Crystal record: Cu4Zn2SiGeS4Te4 (Amm2)

Cu4Zn2SiGeS4Te4 was built from Cu2ZnGeS2Te2 (Fmm2) by replacing 50% of the Ge by Si in an ordered pattern.

We optimised the atoms and lattice with plane-wave r2SCAN in VASP, keeping the symmetry. We then ran the hybrid HSE06 (VASP) on the result. For comparison we relaxed it with PBEsol (GPAW).

Computing times, on virtual CPUs of a shared AMD EPYC server
Method | k-points | One run
r2SCAN (VASP) | 5×5×4 | not given
PBEsol (GPAW) | 5×5×4 | 5.4 min on 8 CPUs
TPSS (VASP) | 5×5×4 | not given
r2SCAN-L (VASP) | 5×5×4 | not given
HSE06 (VASP) | 6×6×4 | not given
One run is the wall time to compute the 16-atom cell from scratch, at fixed geometry with those k-points, plus any analysis of its bands, orbitals and charges, which differs between methods. HSE06 (VASP) takes its exact exchange from every second k-point along each axis.

Spin-orbit coupling is left out of the properties listed below, though the crystal holds Te. The formation energy's elemental references include the S8 molecule. Optical values are for the mean permittivity over polarisations, from direct transitions, broadened by 0.1 eV or more, and lack excitons, local fields and phonons. They have a k-mesh of their own (8×8×6), which can leave them a few per cent off.

The crystal is orthorhombic (Amm2). Its primitive cell in POSCAR format:
Cu4Zn2SiGeS4Te4
1.0
0 -4.0371 -5.6136
0 -4.0371 5.6136
-7.8873 0 0
S Cu Zn Si Ge Te
4 4 2 1 1 4
Direct
0.1004 0.8996 0.7287
0.5958 0.4042 0.2389
0.1004 0.8996 0.2713
0.5958 0.4042 0.7611
0.2507 0.2497 0.746
0.7503 0.7493 0.254
0.7503 0.7493 0.746
0.2507 0.2497 0.254
0.708 0.292 0.5
0.2128 0.7872 0
0.2128 0.7872 0.5
0.7161 0.2839 0
0.5948 0.894 0.5
0.1077 0.3904 0
0.106 0.4052 0.5
0.6096 0.8923 0

Property | r2SCAN | HSE06 | PBEsol
Band gap (eV) | 0.00 | 0.57 | 0.00
Formation energy (eV/atom) | −0.364 | n/a | −0.284
Volume per atom (Å³) | 22.34 | n/a | 21.89
Reflectance at 589 nm (%) | 28.6 | n/a | 31.1
Refractive index at 589 nm | 3.18 | n/a | 3.34

It has no band gap in r2SCAN.

At 0 K, the machine-learned potential PET-MAD-S 1.6 finds no imaginary vibration in a supercell of 64 atoms.